Computed properties of SrAg4Sb4 (I4/m)

This crystal was modelled from CaAu4Bi4 (I4/m) by replacing Ca by Sr, then replacing Bi by Sb, then replacing Au by Ag.

How was it computed?
The geometry is from PBEsol (our DFT code, 420 eV cutoff) under symmetry constraints. Values from the hybrid HSE06 (our DFT code), the machine-learned potential PET-OMAD-S and the hybrid HSEsol (our DFT code) follow a separate relaxation.

Computing times, on virtual CPUs of a shared AMD EPYC server
Method | k-points | One run
PBEsol (our DFT code) | 7×7×7 | 61 s on 1 CPU
r2SCAN (VASP) | 7×7×7 | not given
HSEsol (our DFT code) | 7×7×7 | 48 s on 16 CPUs
HSE06 (our DFT code) | 7×7×7 | 44 s on 16 CPUs
PET-OMAD-S | n/a | under 1 s on 1 CPU
One run is the wall time to compute the 9-atom cell from scratch, at fixed geometry with those k-points, plus any analysis of its bands, orbitals and charges, which differs between methods.

HSE06 tends to make a metal's bands too wide and its moments too large, so a GGA is often nearer to measurement. HSEsol tends to make a metal's bands too wide and its moments too large, so a GGA is often nearer to measurement. HSEsol is HSE06's screened hybrid on PBEsol in place of PBE. The density of states is a broadened average over interpolated bands, and can be 20% or more from the value at the Fermi level itself.

Where are the atoms?
data_SrAg4Sb4
_symmetry_space_group_name_H-M 'I4/m'
_symmetry_Int_Tables_number 87
_cell_length_a 9.656
_cell_length_b 9.656
_cell_length_c 5.302
_cell_angle_alpha 90
_cell_angle_beta 90
_cell_angle_gamma 90
loop_
_atom_site_label
_atom_site_fract_x
_atom_site_fract_y
_atom_site_fract_z
Sr1 0 0 0
Ag1 0.2284 0.4302 0
Sb1 0.3044 0.1605 0

What does the calculation predict?
Property | Method and value
Formation energy (eV/atom) | PBEsol gives −0.050, HSE06 gives −0.106, PET-OMAD-S gives −0.072
Volume per atom (Å³) | PBEsol gives 27.46, HSE06 gives 29.18, PET-OMAD-S gives 24.95, HSEsol gives 27.88
Density of states at E_F (states/eV per atom) | PBEsol gives 0.30, HSE06 gives 0.21, HSEsol gives 0.21
Highest phonon at Γ (cm⁻¹) | PBEsol gives 193, PET-OMAD-S gives 193

It has no band gap in PBEsol. It has none in HSEsol or HSE06 either.

What is known of its stability?
At 0 K, PBEsol finds almost no stiffness against one strain.